Relaxed structures: Cu2HfP2

In Cu2HfP2, one Hf atom in 6 was replaced by Sc or Ta. All runs used one cell of 30 atoms, in which the atoms and the lattice relaxed.

Cu2HfP2 (P-3m1), relaxed in r2SCAN+D3(BJ):
{"group": "P-3m1", "cell": {"a": 3.761, "c": 6.093}, "sites": [["Cu", "2d", "1/3", "2/3", 0.3643], ["Hf", "1a", 0, 0, 0], ["P", "2d", "1/3", "2/3", 0.7524]]}

Sc substituting for Hf in Cu2HfP2 (P-3m1), 1 in 6, relaxed in r2SCAN:
{"group": "P-31m", "cell": {"a": 6.554, "c": 12.277}, "sites": [["Cu", "6k", 0, 0.3336, 0.3172], ["Cu", "6k", 0, 0.3337, 0.8179], ["Hf", "1b", 0, 0, 0.5], ["Hf", "2c", "1/3", "2/3", 0], ["Hf", "2d", "1/3", "2/3", 0.5], ["P", "6k", 0, 0.3331, 0.6235], ["P", "6k", 0, 0.3346, 0.1239], ["Sc", "1a", 0, 0, 0]]}

Sc substituting for Hf in Cu2HfP2 (P-3m1), 1 in 6, relaxed in PBEsol:
{"group": "P-31m", "cell": {"a": 6.516, "c": 12.125}, "sites": [["Cu", "6k", 0, 0.3336, 0.319], ["Cu", "6k", 0, 0.3342, 0.8195], ["Hf", "1b", 0, 0, 0.5], ["Hf", "2c", "1/3", "2/3", 0], ["Hf", "2d", "1/3", "2/3", 0.5], ["P", "6k", 0, 0.3332, 0.6243], ["P", "6k", 0, 0.3337, 0.1242], ["Sc", "1a", 0, 0, 0]]}

Sc substituting for Hf in Cu2HfP2 (P-3m1), 1 in 6, relaxed in r2SCAN+D3(BJ):
{"group": "P-31m", "cell": {"a": 6.516, "c": 12.198}, "sites": [["Cu", "6k", 0, 0.3336, 0.3173], ["Cu", "6k", 0, 0.3338, 0.818], ["Hf", "1b", 0, 0, 0.5], ["Hf", "2c", "1/3", "2/3", 0], ["Hf", "2d", "1/3", "2/3", 0.5], ["P", "6k", 0, 0.3332, 0.6237], ["P", "6k", 0, 0.3342, 0.1239], ["Sc", "1a", 0, 0, 0]]}

Sc substituting for Hf in Cu2HfP2 (P-3m1), 1 in 6, relaxed in HSE06:
{"group": "P-31m", "cell": {"a": 6.586, "c": 12.343}, "sites": [["Cu", "6k", 0, 0.3335, 0.3162], ["Cu", "6k", 0, 0.334, 0.8175], ["Hf", "1b", 0, 0, 0.5], ["Hf", "2c", "1/3", "2/3", 0], ["Hf", "2d", "1/3", "2/3", 0.5], ["P", "6k", 0, 0.3332, 0.6215], ["P", "6k", 0, 0.3344, 0.1218], ["Sc", "1a", 0, 0, 0]]}

Ta substituting for Hf in Cu2HfP2 (P-3m1), 1 in 6, relaxed in r2SCAN:
{"group": "P-31m", "cell": {"a": 6.521, "c": 12.263}, "sites": [["Cu", "6k", 0, 0.3322, 0.3164], ["Cu", "6k", 0, 0.3362, 0.8185], ["Hf", "1b", 0, 0, 0.5], ["Hf", "2c", "1/3", "2/3", 0], ["Hf", "2d", "1/3", "2/3", 0.5], ["P", "6k", 0, 0.3278, 0.1224], ["P", "6k", 0, 0.334, 0.6242], ["Ta", "1a", 0, 0, 0]]}

Ta substituting for Hf in Cu2HfP2 (P-3m1), 1 in 6, relaxed in PBEsol:
{"group": "P-31m", "cell": {"a": 6.484, "c": 12.125}, "sites": [["Cu", "6k", 0, 0.3323, 0.318], ["Cu", "6k", 0, 0.3363, 0.8201], ["Hf", "1b", 0, 0, 0.5], ["Hf", "2c", "1/3", "2/3", 0], ["Hf", "2d", "1/3", "2/3", 0.5], ["P", "6k", 0, 0.328, 0.123], ["P", "6k", 0, 0.3339, 0.6248], ["Ta", "1a", 0, 0, 0]]}

Ta substituting for Hf in Cu2HfP2 (P-3m1), 1 in 6, relaxed in r2SCAN+D3(BJ):
{"group": "P-31m", "cell": {"a": 6.484, "c": 12.186}, "sites": [["Cu", "6k", 0, 0.3322, 0.3165], ["Cu", "6k", 0, 0.3363, 0.8186], ["Hf", "1b", 0, 0, 0.5], ["Hf", "2c", "1/3", "2/3", 0], ["Hf", "2d", "1/3", "2/3", 0.5], ["P", "6k", 0, 0.3279, 0.1226], ["P", "6k", 0, 0.334, 0.6244], ["Ta", "1a", 0, 0, 0]]}

Ta substituting for Hf in Cu2HfP2 (P-3m1), 1 in 6, relaxed in HSE06:
{"group": "P-31m", "cell": {"a": 6.548, "c": 12.336}, "sites": [["Cu", "6k", 0, 0.3317, 0.3157], ["Cu", "6k", 0, 0.3374, 0.8176], ["Hf", "1b", 0, 0, 0.5], ["Hf", "2c", "1/3", "2/3", 0], ["Hf", "2d", "1/3", "2/3", 0.5], ["P", "6k", 0, 0.3265, 0.1204], ["P", "6k", 0, 0.3341, 0.6222], ["Ta", "1a", 0, 0, 0]]}
